W2CoNiAl4 (P4mm)

W2CoNiAl4 was derived from Ru2PtNiAl4 (P4mm; itself made from NiAl by substitution) by replacing Pt by Co, then replacing Ru by W.

How was it computed?
Our DFT code relaxed the cell in r2SCAN, with our DFT code's soft PAW datasets, plane waves to 500 eV, Gaussian smearing of 0.1 eV. A copy was also relaxed with PBEsol (our DFT code) and the machine-learned potential PET-OMat-S.

Computing times, on virtual CPUs of a shared AMD EPYC server
Method | k-points | One run
r2SCAN (our DFT code) | 14×14×4 | 96 s on 1 CPU
PBEsol (our DFT code) | 14×14×4 | 64 s on 1 CPU
LAK (VASP) | 14×14×4 | not given
PET-OMat-S | n/a | under 1 s on 1 CPU
PBEsol+DMFT (w2dynamics) | 12×12×2 | not given
One run is the wall time to compute the 8-atom cell from scratch, at fixed geometry with those k-points, plus any analysis of its bands, orbitals and charges, which differs between methods. DMFT's k-points and times are for primitive cells, which can have fewer atoms, and one run covers its bands and all the iterations of its loop.

The cell's proportions changed by 33% as it relaxed. A machine-learned potential finds that this structure, once disturbed, distorts and gains at least 11 meV per atom. The properties listed below are for a state with no moment on Co or Ni. The density of states is a broadened average over interpolated bands, and can be 20% or more from the value at the Fermi level itself.

What does the calculation predict?
Formation energy (eV/atom): r2SCAN gives −0.252, PBEsol gives −0.261, PET-OMat-S gives −0.261
Volume per atom (Å³): r2SCAN gives 13.39, PBEsol gives 13.31, PET-OMat-S gives 13.66
Bulk modulus (GPa): r2SCAN gives 197, PBEsol gives 195, PET-OMat-S gives 179
Density of states at E_F (states/eV per atom): r2SCAN gives 0.50, PBEsol gives 0.55
Shear modulus (GPa): r2SCAN gives 90, PBEsol gives 85, PET-OMat-S gives 73

It has no band gap in r2SCAN. Dynamical mean-field theory (PBEsol+DMFT in w2dynamics; U = 7.3 eV and J = 0.88 eV on Co d; U = 8.5 eV and J = 0.93 eV on Ni d) describes the paramagnet at 600 K. Such results depend on U and J. The paramagnet is a Fermi liquid. It has a mass enhancement of 1.1 and no large unscreened d moment.

What is known of its stability?
At 0 K, PBEsol finds no imaginary vibration at the zone centre.

Where are the atoms?
Tetragonal, P4mm (No. 99), with a = 2.740 Å, c = 14.263 Å
Al 1b (1/2, 1/2, 0.1291), 1b (1/2, 1/2, 0.3358), 1b (1/2, 1/2, 0.6237), 1b (1/2, 1/2, 0.9115)
Ni 1a (0, 0, 0.0209)
W 1a (0, 0, 0.4796), 1a (0, 0, 0.7677)
Co 1a (0, 0, 0.2317)